Orthorhombic La2GeSi from first principles

La2GeSi was modelled from Gd2GeSi (Amm2; itself made from GdGe by substitution) by replacing Gd by La.

The geometry is from PBEsol (VASP, 500 eV cutoff) under symmetry constraints. Values from the machine-learned potential SevenNet-0 follow a separate relaxation.

Computing times, on virtual CPUs of a shared server
Method | k-points | One run
PBEsol (VASP) | 9×9×9 | 43 s on 8 CPUs
r2SCAN (VASP) | 9×9×9 | 57 min on 1 CPU
SevenNet-0 | n/a | under 1 s on 1 CPU
One run is the wall time to compute the 4-atom cell from scratch, at fixed geometry with those k-points, plus any analysis of its bands, orbitals and charges, which differs between methods.

The density of states is a broadened average over interpolated bands, and can be 20% or more from the value at the Fermi level itself. The Fermi velocity is from interpolated bands, which at times puts it 10 to 20% too low.

The crystal is orthorhombic (Amm2). Its primitive cell in extended XYZ format, in Å:
4
Lattice="0 4.0002 0 -2.2645 0 5.5958 2.2645 0 5.5958" pbc="T T T"
Si 0 2 4.785
Ge 0 0 6.399
La 0 0 9.623
La 0 2 1.577

Property | PBEsol | SevenNet-0
Formation energy (eV/atom) | −0.815 | −0.809
Volume per atom (Å³) | 25.34 | 26.42
Bulk modulus (GPa) | n/a | 61
Density of states at E_F (states/eV per atom) | 0.88 | n/a
Mean Fermi velocity (10⁵ m/s) | 3.1 | n/a

It has no band gap in PBEsol, and the states at the Fermi level are mainly La d.

At 0 K, SevenNet-0 finds no imaginary vibration in a supercell of 64 atoms.